Computed properties of CaMg2AgSi (I4mm)

This crystal was derived from BaMg2AuSi (I4mm) by replacing Au by Ag, then replacing Ba by Ca.

The geometry is from PBEsol (VASP, 520 eV cutoff) under symmetry constraints. Values from the machine-learned potential SevenNet-0 and optPBE-vdW (VASP) follow a separate relaxation.

Computing times, on virtual CPUs of a shared Intel Xeon server
Method | k-points | One run
PBEsol (VASP) | 9×9×9 | 50 s on 2 CPUs
optPBE-vdW (VASP) | 9×9×9 | 2 min on 2 CPUs
r2SCAN (VASP) | 9×9×9 | 2.8 min on 2 CPUs
SevenNet-0 | n/a | under 1 s on 1 CPU
One run is the wall time to compute the 5-atom cell from scratch, at fixed geometry with those k-points, plus any analysis of its bands, orbitals and charges, which differs between methods.

optPBE-vdW is a nonlocal van der Waals functional whose exchange was fitted to molecular dimers. The density of states is a broadened average over interpolated bands, and can be 20% or more from the value at the Fermi level itself.

Formation energy (eV/atom): PBEsol gives −0.298, SevenNet-0 gives −0.266
Volume per atom (Å³): PBEsol gives 21.76, SevenNet-0 gives 22.67, optPBE-vdW gives 22.47
Bulk modulus (GPa): SevenNet-0 gives 44
Density of states at E_F (states/eV per atom): PBEsol gives 0.42, optPBE-vdW gives 0.42

It has no band gap in PBEsol.

At 0 K, SevenNet-0 finds no imaginary vibration in a supercell of 80 atoms.

The crystal is tetragonal (I4mm). Its primitive cell in JSON:
{"lattice_angstrom": [[-2.1493, 2.1404, -5.9138], [-2.1404, -2.1493, -5.9138], [-4.2897, -0.0089, 0.0]], "species": ["Mg", "Mg", "Si", "Ca", "Ag"], "fractional": [[0.7373, 0.7373, 0.7627], [0.2373, 0.2373, 0.2627], [0.5979, 0.5979, 0.4021], [0.0064, 0.0064, 0.9936], [0.3896, 0.3896, 0.6104]]}